Relaxed structures: TeO2

In TeO2, one Te atom in 8 was replaced by V, Ga or Bi. All runs used one cell of 24 atoms, in which the atoms and the lattice relaxed.

TeO2 (P212121), relaxed in r2SCAN:
{"group": "P2_12_12_1", "cell": {"a": 4.433, "b": 4.883, "c": 8.784}, "sites": [["O", "4a", 0.1711, 0.2464, 0.7246], ["O", "4a", 0.2255, 0.3572, 0.0397], ["Te", "4a", 0.1186, 0.0322, 0.8975]]}

TeO2 (P212121), relaxed in r2SCAN+D3(BJ)-ATM:
{"group": "P2_12_12_1", "cell": {"a": 4.384, "b": 4.845, "c": 8.709}, "sites": [["O", "4a", 0.176, 0.2591, 0.2773], ["O", "4a", 0.2254, 0.1423, 0.9603], ["Te", "4a", 0.1235, 0.4722, 0.1018]]}

V substituting for Te in TeO2 (P212121), 1 in 8, spin-polarized, relaxed in r2SCAN:
24
Lattice="4.1936 5.0006 -0.1336 4.3769 -5.165 -0.0226 4.4278 0.0147 -8.7192" pbc="T T T"
O 9.858 3.07 -8.692
O 9.883 -1.828 -8.4
Te 8.072 -2.372 -8.056
Te 8.249 2.814 -7.727
O 9.283 1.064 -6.93
O 5.053 1.465 -6.674
O 7.73 -1.339 -6.546
O 4.54 -1.268 -6.049
Te 8.963 -0.009 -5.436
V 4.905 0.49 -5.373
O 7.177 0.58 -4.905
O 3.118 0.646 -4.834
O 5.245 -3.49 -3.99
O 5.184 1.519 -3.798
Te 7.078 -3.011 -3.649
Te 6.947 2.204 -3.546
O 5.578 3.79 -2.685
O 5.923 -1.382 -2.435
O 2.872 1.193 -2.017
O 7.333 1.266 -2.003
Te 1.631 -0.165 -1.055
Te 5.942 -0.326 -0.935
O 3.364 -0.852 -0.589
O 7.676 -0.69 -0.158

V substituting for Te in TeO2 (P212121), 1 in 8, spin-polarized, relaxed in PBEsol (doubtful: it relaxed to a cell whose proportions differ from the given one's by over 8%):
24
Lattice="3.8754 5.0569 -0.2235 4.236 -5.3849 -0.0916 4.357 -0.0417 -8.3847" pbc="T T T"
O 9.378 2.985 -8.54
O 9.506 -1.967 -8.072
Te 7.634 -2.605 -7.848
Te 7.733 2.717 -7.533
O 8.887 0.901 -6.915
O 4.95 1.29 -6.504
O 7.381 -1.576 -6.292
O 4.312 -1.397 -5.745
Te 8.773 -0.2 -5.379
V 4.822 0.39 -5.157
O 6.915 0.437 -4.777
O 3.033 0.669 -4.621
O 5.168 -3.627 -3.929
O 5.072 1.512 -3.631
Te 7.107 -3.13 -3.51
Te 7.04 2.049 -3.544
O 4.838 4.129 -2.818
O 5.475 -1.508 -2.561
O 7.284 1.136 -1.938
O 2.819 1.346 -1.769
Te 5.455 -0.469 -1.028
Te 1.361 -0.129 -1
O 3.159 -1.078 -0.83
O 7.284 -0.928 -0.365

V substituting for Te in TeO2 (P212121), 1 in 8, spin-polarized, relaxed in r2SCAN+D3(BJ)-ATM:
24
Lattice="4.1383 4.9585 -0.138 4.3257 -5.127 -0.0262 4.383 0.014 -8.6019" pbc="T T T"
O 9.743 3.042 -8.587
O 9.756 -1.842 -8.309
Te 7.932 -2.382 -7.962
Te 8.125 2.745 -7.644
O 9.213 1.013 -6.868
O 5.032 1.381 -6.611
O 7.632 -1.366 -6.431
O 4.434 -1.311 -5.943
Te 8.912 -0.041 -5.356
V 4.875 0.449 -5.286
O 3.087 0.639 -4.751
O 7.115 0.565 -4.829
O 5.198 -3.454 -3.94
O 5.139 1.532 -3.743
Te 7.032 -2.947 -3.599
Te 6.918 2.201 -3.522
O 5.469 3.84 -2.679
O 5.79 -1.334 -2.464
O 7.288 1.283 -1.965
O 2.858 1.258 -1.94
Te 1.58 -0.112 -1.026
Te 5.825 -0.324 -0.93
O 3.314 -0.843 -0.589
O 7.572 -0.72 -0.189

Ga substituting for Te in TeO2 (P212121), 1 in 8, spin-polarized, relaxed in r2SCAN:
24
Lattice="4.3006 5.349 -0.2709 4.6573 -5.6692 -0.1512 4.9201 -0.0295 -7.877" pbc="T T T"
O 12.377 -0.815 -7.532
Te 8.876 -2.845 -7.296
Te 8.774 2.883 -7.058
O 9.984 1.315 -6.583
O 5.406 1.563 -6.294
O 9.139 -1.501 -5.963
O 5.235 -1.414 -5.406
Ga 4.779 0.333 -5.104
Te 9.966 0.156 -4.987
O 8.046 0.52 -4.632
O 7.774 -4.904 -4.541
O 5.85 -3.58 -3.556
O 5.625 0.983 -3.524
Te 7.308 1.808 -3.41
Te 7.706 -3.185 -3.18
O 10.126 -0.987 -3.176
O 7.045 -1.492 -2.375
O 7.689 1.054 -1.748
O 3.047 1.391 -1.515
Te 6.145 -0.605 -0.981
Te 1.669 -0.214 -0.976
O 3.218 -1.221 -0.934
O 5.022 3.335 -0.593
O 5.468 -2.415 -0.499

Ga substituting for Te in TeO2 (P212121), 1 in 8, spin-polarized, relaxed in PBEsol:
24
Lattice="4.1707 5.2073 -0.2766 4.4513 -5.4658 -0.1408 4.7229 0.0083 -8.0833" pbc="T T T"
O 12.325 -0.7 -8.247
O 10.24 -2.047 -8.084
Te 8.573 -2.754 -7.464
Te 8.426 2.907 -7.374
O 9.49 1.062 -6.769
O 5.333 1.466 -6.439
O 8.432 -1.61 -5.931
O 4.771 -1.422 -5.475
Te 9.452 0.068 -5.137
Ga 4.723 0.377 -5.097
O 7.428 -4.663 -4.669
O 7.55 0.487 -4.727
O 5.433 -3.534 -3.674
O 5.346 1.274 -3.558
Te 7.136 1.972 -3.531
Te 7.296 -2.977 -3.377
O 5.303 4.346 -2.981
O 6.185 -1.383 -2.605
O 7.512 1.147 -1.891
O 2.975 1.511 -1.64
Te 5.908 -0.376 -1.052
Te 1.675 -0.231 -0.995
O 3.356 -1.102 -0.948
O 5.273 3.178 -0.343

Ga substituting for Te in TeO2 (P212121), 1 in 8, spin-polarized, relaxed in r2SCAN+D3(BJ)-ATM:
24
Lattice="4.2645 5.3231 -0.2702 4.5965 -5.6242 -0.1477 4.8661 -0.0174 -7.8224" pbc="T T T"
O 12.24 -0.775 -7.475
Te 8.756 -2.832 -7.248
Te 8.667 2.874 -7.01
O 9.88 1.301 -6.566
O 5.379 1.549 -6.265
O 9.013 -1.504 -5.894
O 5.202 -1.411 -5.366
Ga 4.764 0.336 -5.056
Te 9.859 0.152 -4.961
O 7.942 0.539 -4.618
O 7.694 -4.871 -4.497
O 5.765 -3.552 -3.533
O 5.567 1.037 -3.477
Te 7.261 1.848 -3.385
Te 7.622 -3.141 -3.162
O 10.006 -0.972 -3.153
O 6.942 -1.443 -2.379
O 7.646 1.08 -1.731
O 3.014 1.399 -1.492
Te 6.051 -0.573 -0.973
Te 1.627 -0.2 -0.957
O 3.185 -1.199 -0.91
O 4.966 3.313 -0.607
O 5.405 -2.386 -0.495

Bi substituting for Te in TeO2 (P212121), 1 in 8, relaxed in r2SCAN:
24
Lattice="4.4389 5.1073 0.0433 4.3549 -5.0389 -0.021 4.3757 -0.017 -8.6387" pbc="T T T"
O 10.049 -1.752 -8.337
O 10.041 3.369 -8.152
Te 8.251 2.749 -7.79
Te 8.371 -2.381 -7.678
O 5.13 1.248 -6.853
O 9.485 1.239 -6.721
O 8.138 -1.337 -6.154
O 7.944 3.682 -6.238
Bi 5.042 -0.025 -5.182
Te 9.309 0.316 -5.127
O 3.088 0.689 -4.653
O 7.524 0.811 -4.641
O 5.3 -3.181 -4.009
O 5.293 1.809 -3.825
Te 7.152 -2.814 -3.536
Te 7.011 2.425 -3.385
O 5.867 -1.058 -2.496
O 5.876 3.906 -2.323
O 2.879 1.322 -1.893
O 7.307 1.417 -1.84
Te 6.073 -0.114 -0.93
Te 1.701 -0.181 -0.823
O 7.835 -0.673 -0.409
O 3.451 -0.703 -0.337

Bi substituting for Te in TeO2 (P212121), 1 in 8, relaxed in PBEsol:
24
Lattice="4.2979 5.2317 0.0681 4.1803 -5.1305 0.0142 4.1586 0.0056 -8.3037" pbc="T T T"
O 9.63 -1.74 -7.953
O 5.331 -1.703 -7.799
Te 7.802 2.851 -7.449
Te 7.911 -2.432 -7.345
O 4.969 1.236 -6.711
O 9.185 1.253 -6.514
O 7.742 -1.45 -5.765
O 7.529 3.724 -5.835
Bi 4.926 -0.032 -5.006
Te 9.116 0.367 -4.876
O 2.93 0.767 -4.547
O 7.245 0.839 -4.442
O 5.053 -3.224 -3.791
O 5.054 1.83 -3.657
Te 6.959 -2.794 -3.359
Te 6.819 2.466 -3.256
O 5.601 -1.002 -2.449
O 5.645 4.078 -2.299
O 2.819 1.425 -1.733
O 7.036 1.524 -1.644
Te 1.552 -0.162 -0.777
Te 5.734 -0.076 -0.841
O 3.331 -0.701 -0.293
O 7.543 -0.634 -0.329

Bi substituting for Te in TeO2 (P212121), 1 in 8, relaxed in r2SCAN+D3(BJ)-ATM:
24
Lattice="4.3836 5.0643 0.0435 4.301 -4.9967 -0.0209 4.3209 -0.0175 -8.5707" pbc="T T T"
O 9.919 -1.742 -8.274
O 9.911 3.344 -8.08
Te 8.12 2.706 -7.733
Te 8.238 -2.384 -7.624
O 5.083 1.213 -6.816
O 9.396 1.212 -6.674
O 7.81 3.627 -6.173
O 8.008 -1.353 -6.094
Bi 5.007 -0.059 -5.142
Te 9.233 0.3 -5.074
O 3.052 0.684 -4.627
O 7.438 0.799 -4.6
O 5.241 -3.15 -3.967
O 5.225 1.793 -3.801
Te 7.104 -2.767 -3.512
Te 6.946 2.42 -3.369
O 5.762 -1.025 -2.485
O 5.776 3.895 -2.318
O 2.881 1.328 -1.869
O 7.235 1.429 -1.814
Te 5.969 -0.091 -0.915
Te 1.654 -0.159 -0.813
O 7.734 -0.663 -0.406
O 3.405 -0.696 -0.332
